Relaxed structures: Ge3Si3N8

Biaxial strain was applied to Ge3Si3N8 in the (0001) plane. Positive strain is tensile. Indices refer to the conventional cell of the ordered crystal (P31c). The atoms and the rest of the lattice relaxed, so that the only stress is the imposed one.

Ge3Si3N8 (P31c), +1% biaxial strain in the (0001) plane, relaxed in r2SCAN (VASP):
{"group": "P31c", "cell": {"a": 8.037, "c": 5.753}, "sites": [["Ge", "6c", 0.0804, 0.511, 0.6964], ["N", "2a", 0, 0, 0.4902], ["N", "2b", "1/3", "2/3", 0.6147], ["N", "6c", 0.0049, 0.6953, 0.7365], ["N", "6c", 0.0567, 0.3875, 0.9743], ["Si", "6c", 0.0816, 0.8342, 0.9899]]}

Ge3Si3N8 (P31c), +1% biaxial strain in the (0001) plane, relaxed in PBEsol (VASP):
{"group": "P31c", "cell": {"a": 8.05, "c": 5.762}, "sites": [["Ge", "6c", 0.0809, 0.5108, 0.6963], ["N", "2a", 0, 0, 0.4906], ["N", "2b", "1/3", "2/3", 0.6141], ["N", "6c", 0.0057, 0.6951, 0.7364], ["N", "6c", 0.0562, 0.3874, 0.9742], ["Si", "6c", 0.0816, 0.8341, 0.9902]]}

Ge3Si3N8 (P31c), +2% biaxial strain in the (0001) plane, relaxed in r2SCAN (VASP):
{"group": "P31c", "cell": {"a": 8.117, "c": 5.723}, "sites": [["Ge", "6c", 0.0814, 0.5121, 0.6963], ["N", "2a", 0, 0, 0.49], ["N", "2b", "1/3", "2/3", 0.6168], ["N", "6c", 0.0068, 0.6964, 0.7354], ["N", "6c", 0.0563, 0.3871, 0.975], ["Si", "6c", 0.0824, 0.8353, 0.9898]]}

Ge3Si3N8 (P31c), +2% biaxial strain in the (0001) plane, relaxed in PBEsol (VASP):
{"group": "P31c", "cell": {"a": 8.13, "c": 5.73}, "sites": [["Ge", "6c", 0.082, 0.5119, 0.6962], ["N", "2a", 0, 0, 0.4904], ["N", "2b", "1/3", "2/3", 0.6162], ["N", "6c", 0.0078, 0.6963, 0.7353], ["N", "6c", 0.0559, 0.387, 0.9749], ["Si", "6c", 0.0825, 0.8353, 0.9901]]}

Ge3Si3N8 (P31c), +3% biaxial strain in the (0001) plane, relaxed in r2SCAN (VASP):
{"group": "P31c", "cell": {"a": 8.196, "c": 5.695}, "sites": [["Ge", "6c", 0.0824, 0.5131, 0.6961], ["N", "2a", 0, 0, 0.4898], ["N", "2b", "1/3", "2/3", 0.6187], ["N", "6c", 0.0086, 0.6975, 0.7344], ["N", "6c", 0.0561, 0.3869, 0.9757], ["Si", "6c", 0.0833, 0.8363, 0.9897]]}

Ge3Si3N8 (P31c), +3% biaxial strain in the (0001) plane, relaxed in PBEsol (VASP):
{"group": "P31c", "cell": {"a": 8.209, "c": 5.701}, "sites": [["Ge", "6c", 0.083, 0.5129, 0.696], ["N", "2a", 0, 0, 0.4903], ["N", "2b", "1/3", "2/3", 0.6182], ["N", "6c", 0.0098, 0.6974, 0.7341], ["N", "6c", 0.0556, 0.3867, 0.9757], ["Si", "6c", 0.0834, 0.8363, 0.99]]}

Ge3Si3N8 (P31c), +3% biaxial strain in the (0001) plane, other dimensions held, relaxed in r2SCAN (VASP):
{"group": "P31c", "cell": {"a": 8.196, "c": 5.78}, "sites": [["Ge", "6c", 0.0813, 0.5119, 0.6974], ["N", "2a", 0, 0, 0.4886], ["N", "2b", "1/3", "2/3", 0.6239], ["N", "6c", 0.0085, 0.698, 0.7334], ["N", "6c", 0.0554, 0.3864, 0.9753], ["Si", "6c", 0.0825, 0.8356, 0.9885]]}

Ge3Si3N8 (P31c), +3% biaxial strain in the (0001) plane, other dimensions held, relaxed in PBEsol (VASP):
{"group": "P31c", "cell": {"a": 8.209, "c": 5.794}, "sites": [["Ge", "6c", 0.0819, 0.5115, 0.6975], ["N", "2a", 0, 0, 0.4889], ["N", "2b", "1/3", "2/3", 0.6238], ["N", "6c", 0.0097, 0.698, 0.733], ["N", "6c", 0.0549, 0.3862, 0.9753], ["Si", "6c", 0.0825, 0.8354, 0.9887]]}
